Cubic ScPb2AsO6 from first principles

ScPb2AsO6 was modelled from ScPb2SbO6 (Fm-3m; itself made from ScPb2TaO6 by substitution) by replacing Sb by As.

PBE: plane-wave DFT (Quantum ESPRESSO), gave the structure
HSE06: hybrid DFT (VASP), at the PBE geometry
MACE-MPA-0: machine-learned potential, relaxed for itself

Computing times, on virtual CPUs of a shared server
Method | k-points | One run
PBE (Quantum ESPRESSO) | 6×6×6 | 3 min on 1 CPU
HSE06 (VASP) | 3×3×3 | not given
MACE-MPA-0 | n/a | under 1 s on 1 CPU
One run is the wall time to compute the 10-atom cell from scratch, at fixed geometry with those k-points, plus any analysis of its bands, orbitals and charges, which differs between methods.

The HSE06 k-mesh misses a band edge, which was reached by a step of 0.66 eV along the PBE bands. Spin-orbit coupling is left out of the properties listed below, though the crystal holds Pb.

Band gap (eV): PBE gives 2.52, HSE06 gives 4.29
Formation energy (eV/atom): PBE gives −1.724, MACE-MPA-0 gives −1.914
Volume per atom (Å³): PBE gives 12.65, MACE-MPA-0 gives 12.68
Bulk modulus (GPa): MACE-MPA-0 gives 154
Harmonic-mean electron mass (m_e): PBE gives 0.504
Harmonic-mean hole mass (m_e): PBE gives 0.55

In PBE the gap is direct; the valence edge is mainly O p and Pb s; the conduction edge is mainly Sc d, As s and O p. In VASP, PBE gives a harmonic-mean electron mass of 0.461 m_e.

At 0 K, MACE-MPA-0 finds a vibration that is very soft or unstable.

data_ScPb2AsO6
_symmetry_space_group_name_H-M 'Fm-3m'
_symmetry_Int_Tables_number 225
_cell_length_a 7.969
_cell_length_b 7.969
_cell_length_c 7.969
_cell_angle_alpha 90
_cell_angle_beta 90
_cell_angle_gamma 90
loop_
_atom_site_label
_atom_site_fract_x
_atom_site_fract_y
_atom_site_fract_z
O1 0 0 0.2641
Sc1 0 0 0
As1 0 0 0.5
Pb1 0.25 0.25 0.25

Sc has 6 O at 2.10 Å; As has 6 O at 1.88 Å.